Crystal record: InAl4P3As2 (Cm)

The starting structure is that of AlP (F-43m), with 1/5 of the Al replaced by In and 2/5 of the P replaced by As in one ordered arrangement.

PBE: plane-wave DFT (GPAW), gave the structure
HSE06: hybrid DFT (VASP), at the PBE geometry
PET-OMat-S: machine-learned potential, relaxed for itself

Computing times, on virtual CPUs of a shared server
Method | k-points | One run
PBE (GPAW) | 7×7×7 | 3.7 min on 6 CPUs
r2SCAN (VASP) | 7×7×7 | not given
HSE06 (VASP) | 4×4×4 | not given
PET-OMat-S | n/a | under 1 s on 1 CPU
One run is the wall time to compute the 10-atom cell from scratch, at fixed geometry with those k-points, plus any analysis of its bands, orbitals and charges, which differs between methods.

The formation energy's elemental references include orthorhombic P.

data_InAl4P3As2
_symmetry_space_group_name_H-M 'Cm'
_symmetry_Int_Tables_number 8
_cell_length_a 13.319
_cell_length_b 4.012
_cell_length_c 9.832
_cell_angle_alpha 90
_cell_angle_beta 119.48
_cell_angle_gamma 90
loop_
_atom_site_label
_atom_site_fract_x
_atom_site_fract_y
_atom_site_fract_z
Al1 0.001 0 0.9997
Al2 0.6079 0 0.4022
Al3 0.191 0 0.7815
Al4 0.4031 0 0.6172
P1 0.5878 0 0.1466
P2 0.2025 0 0.5448
P3 0.0016 0 0.7563
As1 0.7951 0 0.9293
As2 0.4138 0 0.3743
In1 0.7962 0 0.1982

In has 3 As at 2.61 to 2.64 and 1 P at 2.56 Å.

Band gap (eV): PBE gives 1.26, HSE06 gives 1.92
Formation energy (eV/atom): PBE gives −0.501, PET-OMat-S gives −0.493
Volume per atom (Å³): PBE gives 22.87, PET-OMat-S gives 22.83
Bulk modulus (GPa): PET-OMat-S gives 71
Highest TO phonon at Γ (cm⁻¹): PET-OMat-S gives 421

In PBE the gap is indirect; the valence edge is mainly As p.

At 0 K, PBE in the program VASP finds no imaginary vibration at the zone centre.